Relaxed structures: PdSe

In PdSe, a fraction x of the Se atoms was replaced by Te. Every composition used one cell of 12 atoms with 6 of these sites, and the atoms and the lattice relaxed.

Pd2TeSe (P-6m2), relaxed in PBEsol:
{"group": "P-6m2", "cell": {"a": 4.004, "c": 5.61}, "sites": [["Pd", "2g", 0, 0, 0.2543], ["Se", "1d", "1/3", "2/3", 0.5], ["Te", "1e", "2/3", "1/3", 0]]}
